Relaxed structures: NbMo

The crystal structure of NbMo was changed from Imm2 to CsCl type, Cmmm or CuPt type. The composition was held, and the atoms and the lattice relaxed within each structure's symmetry.

NbMo (Imm2), relaxed in PBEsol (Quantum ESPRESSO):
{"group": "Imm2", "cell": {"a": 3.189, "b": 4.524, "c": 18.038}, "sites": [["Mo", "2a", 0, 0, 0.4972], ["Mo", "2a", 0, 0, 0.7508], ["Mo", "2a", 0, 0, 0.9995], ["Mo", "2b", 0, 0.5, 0.8781], ["Nb", "2a", 0, 0, 0.2527], ["Nb", "2b", 0, 0.5, 0.1248], ["Nb", "2b", 0, 0.5, 0.3758], ["Nb", "2b", 0, 0.5, 0.6213]]}

NbMo (Imm2), relaxed in LDA (SIESTA):
{"group": "Imm2", "cell": {"a": 3.176, "b": 4.504, "c": 17.975}, "sites": [["Mo", "2a", 0, 0, 0.4973], ["Mo", "2a", 0, 0, 0.7507], ["Mo", "2a", 0, 0, 0.9995], ["Mo", "2b", 0, 0.5, 0.878], ["Nb", "2a", 0, 0, 0.2526], ["Nb", "2b", 0, 0.5, 0.1248], ["Nb", "2b", 0, 0.5, 0.3757], ["Nb", "2b", 0, 0.5, 0.6214]]}
